Relaxed structures: Ge7SiC8

Biaxial strain was applied to Ge7SiC8 in the (0001) plane. Positive strain is tensile. Indices refer to the conventional cell of the ordered crystal (P3m1). The atoms and the rest of the lattice relaxed, so that the only stress is the imposed one.

Ge7SiC8 (P3m1), -1.6% biaxial strain in the (0001) plane, relaxed in rev-vdW-DF2 (Quantum ESPRESSO):
{"group": "P3m1", "cell": {"a": 2.942, "c": 26.774}, "sites": [["C", "1a", 0, 0, 0.0759], ["C", "1a", 0, 0, 0.1996], ["C", "1a", 0, 0, 0.5722], ["C", "1a", 0, 0, 0.7784], ["C", "1b", "1/3", "2/3", 0.1813], ["C", "1b", "1/3", "2/3", 0.6749], ["C", "1c", "2/3", "1/3", 0.2949], ["C", "1c", "2/3", "1/3", 0.7962], ["Ge", "1a", 0, 0, 0.0015], ["Ge", "1a", 0, 0, 0.4979], ["Ge", "1a", 0, 0, 0.7041], ["Ge", "1b", "1/3", "2/3", 0.1061], ["Ge", "1b", "1/3", "2/3", 0.6018], ["Ge", "1c", "2/3", "1/3", 0.3702], ["Ge", "1c", "2/3", "1/3", 0.8738], ["Si", "1a", 0, 0, 0.2711]]}

Ge7SiC8 (P3m1), -0.8% biaxial strain in the (0001) plane, relaxed in rev-vdW-DF2 (Quantum ESPRESSO):
{"group": "P3m1", "cell": {"a": 2.965, "c": 26.723}, "sites": [["C", "1a", 0, 0, 0.0764], ["C", "1a", 0, 0, 0.1997], ["C", "1a", 0, 0, 0.5723], ["C", "1a", 0, 0, 0.7782], ["C", "1b", "1/3", "2/3", 0.1813], ["C", "1b", "1/3", "2/3", 0.6749], ["C", "1c", "2/3", "1/3", 0.2949], ["C", "1c", "2/3", "1/3", 0.7961], ["Ge", "1a", 0, 0, 0.0018], ["Ge", "1a", 0, 0, 0.4977], ["Ge", "1a", 0, 0, 0.7038], ["Ge", "1b", "1/3", "2/3", 0.1061], ["Ge", "1b", "1/3", "2/3", 0.6015], ["Ge", "1c", "2/3", "1/3", 0.3704], ["Ge", "1c", "2/3", "1/3", 0.8737], ["Si", "1a", 0, 0, 0.2713]]}

Ge7SiC8 (P3m1), +0.8% biaxial strain in the (0001) plane, relaxed in rev-vdW-DF2 (Quantum ESPRESSO):
{"group": "P3m1", "cell": {"a": 3.013, "c": 26.622}, "sites": [["C", "1a", 0, 0, 0.077], ["C", "1a", 0, 0, 0.1994], ["C", "1a", 0, 0, 0.5731], ["C", "1a", 0, 0, 0.7782], ["C", "1b", "1/3", "2/3", 0.181], ["C", "1b", "1/3", "2/3", 0.6756], ["C", "1c", "2/3", "1/3", 0.2941], ["C", "1c", "2/3", "1/3", 0.7962], ["Ge", "1a", 0, 0, 0.0021], ["Ge", "1a", 0, 0, 0.498], ["Ge", "1a", 0, 0, 0.7035], ["Ge", "1b", "1/3", "2/3", 0.1054], ["Ge", "1b", "1/3", "2/3", 0.6014], ["Ge", "1c", "2/3", "1/3", 0.3701], ["Ge", "1c", "2/3", "1/3", 0.8738], ["Si", "1a", 0, 0, 0.2711]]}

Ge7SiC8 (P3m1), +1.6% biaxial strain in the (0001) plane, relaxed in rev-vdW-DF2 (Quantum ESPRESSO):
{"group": "P3m1", "cell": {"a": 3.037, "c": 26.458}, "sites": [["C", "1a", 0, 0, 0.076], ["C", "1a", 0, 0, 0.1985], ["C", "1a", 0, 0, 0.5739], ["C", "1a", 0, 0, 0.7793], ["C", "1b", "1/3", "2/3", 0.18], ["C", "1b", "1/3", "2/3", 0.6767], ["C", "1c", "2/3", "1/3", 0.2933], ["C", "1c", "2/3", "1/3", 0.7976], ["Ge", "1a", 0, 0, 0.0007], ["Ge", "1a", 0, 0, 0.4982], ["Ge", "1a", 0, 0, 0.7041], ["Ge", "1b", "1/3", "2/3", 0.1038], ["Ge", "1b", "1/3", "2/3", 0.6018], ["Ge", "1c", "2/3", "1/3", 0.37], ["Ge", "1c", "2/3", "1/3", 0.8756], ["Si", "1a", 0, 0, 0.2706]]}

Ge7SiC8 (P3m1), +1.6% biaxial strain in the (0001) plane, other dimensions held, relaxed in rev-vdW-DF2 (Quantum ESPRESSO):
{"group": "P3m1", "cell": {"a": 3.037, "c": 26.698}, "sites": [["C", "1a", 0, 0, 0.0777], ["C", "1a", 0, 0, 0.1994], ["C", "1a", 0, 0, 0.5737], ["C", "1a", 0, 0, 0.7777], ["C", "1b", "1/3", "2/3", 0.181], ["C", "1b", "1/3", "2/3", 0.6758], ["C", "1c", "2/3", "1/3", 0.2936], ["C", "1c", "2/3", "1/3", 0.7958], ["Ge", "1a", 0, 0, 0.003], ["Ge", "1a", 0, 0, 0.4987], ["Ge", "1a", 0, 0, 0.7032], ["Ge", "1b", "1/3", "2/3", 0.1055], ["Ge", "1b", "1/3", "2/3", 0.6015], ["Ge", "1c", "2/3", "1/3", 0.3695], ["Ge", "1c", "2/3", "1/3", 0.8731], ["Si", "1a", 0, 0, 0.2709]]}
